Relaxed structures: CaIn4Bi2

In CaIn4Bi2, a fraction x of the Bi atoms was replaced by Sb. Every composition used one cell of 7 atoms with 2 of these sites, and the atoms and the lattice relaxed.

CaIn4Bi2 (C2/m), relaxed in vdW-DF3-opt2 (Quantum ESPRESSO):
{"group": "C2/m", "cell": {"a": 11.144, "b": 4.55, "c": 7.977, "beta": 102.77}, "sites": [["Bi", "4i", 0.2281, 0.5, 0.1507], ["Ca", "2a", 0, 0, 0], ["In", "4i", 0.0549, 0.5, 0.7015], ["In", "4i", 0.1502, 0, 0.4296]]}

CaIn4Bi2 (C2/m), relaxed in HSE12 (our DFT code):
{"group": "C2/m", "cell": {"a": 11.24, "b": 4.518, "c": 8.019, "beta": 103.73}, "sites": [["Bi", "4i", 0.2327, 0.5, 0.1577], ["Ca", "2a", 0, 0, 0], ["In", "4i", 0.0539, 0.5, 0.7005], ["In", "4i", 0.1495, 0, 0.4282]]}

CaIn4Bi2 (C2/m), relaxed in LDA (SIESTA):
{"group": "C2/m", "cell": {"a": 11.049, "b": 4.397, "c": 7.851, "beta": 103.53}, "sites": [["Bi", "4i", 0.2296, 0.5, 0.1533], ["Ca", "2a", 0, 0, 0], ["In", "4i", 0.0512, 0.5, 0.7002], ["In", "4i", 0.1497, 0, 0.4289]]}

CaIn4BiSb (Cm), relaxed in vdW-DF3-opt2 (Quantum ESPRESSO):
{"group": "Cm", "cell": {"a": 10.97, "b": 4.295, "c": 8.404, "beta": 101.37}, "sites": [["Bi", "2a", 0.2728, 0, 0.8617], ["Ca", "2a", 0.0042, 0, 0.0088], ["In", "2a", 0.0608, 0.5, 0.688], ["In", "2a", 0.1544, 0, 0.4107], ["In", "2a", 0.3447, 0.5, 0.5855], ["In", "2a", 0.4331, 0, 0.3067], ["Sb", "2a", 0.2298, 0.5, 0.1385]]}

CaIn4BiSb (Cm), relaxed in r2SCAN (our DFT code) (doubtful: it relaxed to a cell whose proportions differ from the given one's by over 8%):
{"group": "Cm", "cell": {"a": 10.964, "b": 4.251, "c": 8.607, "beta": 101.93}, "sites": [["Bi", "2a", 0.2692, 0, 0.8642], ["Ca", "2a", 0.0045, 0, 0.0092], ["In", "2a", 0.0599, 0.5, 0.677], ["In", "2a", 0.1583, 0, 0.4034], ["In", "2a", 0.3408, 0.5, 0.5944], ["In", "2a", 0.4335, 0, 0.312], ["Sb", "2a", 0.2338, 0.5, 0.1397]]}

CaIn4BiSb (Cm), relaxed in HSE12 (our DFT code) (doubtful: it relaxed to a cell whose proportions differ from the given one's by over 8%):
{"group": "Cm", "cell": {"a": 10.892, "b": 4.216, "c": 8.733, "beta": 100.49}, "sites": [["Bi", "2a", 0.271, 0, 0.8651], ["Ca", "2a", 0.0055, 0, 0.0115], ["In", "2a", 0.066, 0.5, 0.679], ["In", "2a", 0.1521, 0, 0.4079], ["In", "2a", 0.3452, 0.5, 0.5893], ["In", "2a", 0.4262, 0, 0.3134], ["Sb", "2a", 0.234, 0.5, 0.1339]]}

CaIn4BiSb (Cm), relaxed in HSE06 (our DFT code) (doubtful: it relaxed to a cell whose proportions differ from the given one's by over 8%):
{"group": "Cm", "cell": {"a": 10.9, "b": 4.231, "c": 8.722, "beta": 100.5}, "sites": [["Bi", "2a", 0.271, 0, 0.8647], ["Ca", "2a", 0.0053, 0, 0.0113], ["In", "2a", 0.0654, 0.5, 0.68], ["In", "2a", 0.1526, 0, 0.408], ["In", "2a", 0.3451, 0.5, 0.5892], ["In", "2a", 0.4271, 0, 0.3129], ["Sb", "2a", 0.2335, 0.5, 0.134]]}

CaIn4BiSb (Cm), relaxed in LDA (SIESTA):
{"group": "Cm", "cell": {"a": 10.901, "b": 4.335, "c": 7.867, "beta": 102.83}, "sites": [["Bi", "2a", 0.2715, 0, 0.8523], ["Ca", "2a", 0.0039, 0, 0.0054], ["In", "2a", 0.0535, 0.5, 0.6963], ["In", "2a", 0.1505, 0, 0.424], ["In", "2a", 0.3483, 0.5, 0.5716], ["In", "2a", 0.4417, 0, 0.2986], ["Sb", "2a", 0.2306, 0.5, 0.1517]]}

CaIn4Sb2 (C2/m), relaxed in vdW-DF3-opt2 (Quantum ESPRESSO):
{"group": "C2/m", "cell": {"a": 10.939, "b": 4.192, "c": 8.459, "beta": 101.5}, "sites": [["Ca", "2a", 0, 0, 0], ["In", "4i", 0.0684, 0.5, 0.6897], ["In", "4i", 0.1562, 0, 0.4038], ["Sb", "4i", 0.2272, 0.5, 0.1323]]}

CaIn4Sb2 (C2/m), relaxed in r2SCAN (our DFT code):
{"group": "C2/m", "cell": {"a": 10.906, "b": 4.168, "c": 8.627, "beta": 101.55}, "sites": [["Ca", "2a", 0, 0, 0], ["In", "4i", 0.0692, 0.5, 0.682], ["In", "4i", 0.1577, 0, 0.398], ["Sb", "4i", 0.2308, 0.5, 0.1315]]}

CaIn4Sb2 (C2/m), relaxed in HSE12 (our DFT code):
{"group": "C2/m", "cell": {"a": 10.903, "b": 4.147, "c": 8.654, "beta": 100.83}, "sites": [["Ca", "2a", 0, 0, 0], ["In", "4i", 0.0736, 0.5, 0.6828], ["In", "4i", 0.1529, 0, 0.4029], ["Sb", "4i", 0.2308, 0.5, 0.1297]]}

CaIn4Sb2 (C2/m), relaxed in HSE06 (our DFT code):
{"group": "C2/m", "cell": {"a": 10.912, "b": 4.157, "c": 8.654, "beta": 100.82}, "sites": [["Ca", "2a", 0, 0, 0], ["In", "4i", 0.073, 0.5, 0.6836], ["In", "4i", 0.1532, 0, 0.4029], ["Sb", "4i", 0.2306, 0.5, 0.1298]]}
